Relaxed structures: In2Ga2P3Sb

The amount of Si in In2Ga2P3Sb was varied, by putting it in place of one P atom (site 1 of 2) in cells of 32 and 16 atoms. In each cell the atoms and the lattice relaxed.

Si substituting for P (site 1 of 2) in In2Ga2P3Sb (Amm2), 8.33% Si, relaxed in PBEsol (VASP):
{"group": "Cmm2", "cell": {"a": 8.232, "b": 16.239, "c": 11.858}, "sites": [["Ga", "4c", 0.25, 0.25, 0.2471], ["Ga", "4c", 0.25, 0.25, 0.7652], ["Ga", "4d", 0.2489, 0, 0.2641], ["Ga", "4d", 0.2496, 0, 0.7483], ["In", "4e", 0, 0.1178, 0.4936], ["In", "4e", 0, 0.1338, 0.9951], ["In", "4e", 0, 0.3683, 0.9915], ["In", "4e", 0, 0.3853, 0.4889], ["P", "2a", 0, 0, 0.6383], ["P", "4e", 0, 0.2517, 0.1364], ["P", "8f", 0.2472, 0.1249, 0.8671], ["P", "8f", 0.2485, 0.1262, 0.3646], ["Sb", "2a", 0, 0, 0.133], ["Sb", "2b", 0, 0.5, 0.134], ["Sb", "4e", 0, 0.252, 0.6339], ["Si", "2b", 0, 0.5, 0.6394]]}

Si substituting for P (site 1 of 2) in In2Ga2P3Sb (Amm2), 16.7% Si, relaxed in PBEsol (VASP):
16
Lattice="0 -8.0457 0 0 0 -8.2596 5.9734 4.0228 4.1298" pbc="T T T"
Ga 2.952 -6.034 -6.205
Si 1.701 -6.034 -4.13
In 5.892 -3.903 -4.13
Sb 1.566 -2.011 -4.13
In 5.892 -0.119 -4.13
Ga 2.952 -6.034 -2.055
P 4.377 -4.037 -2.067
Ga 3.158 -2.011 -2.082
P 4.377 0.014 -2.067
P 1.65 -6.034 0
In 5.838 -3.825 0
Sb 1.626 -2.011 0
In 5.838 -0.197 0
P 4.377 -4.037 2.067
Ga 3.158 -2.011 2.082
P 4.377 0.014 2.067
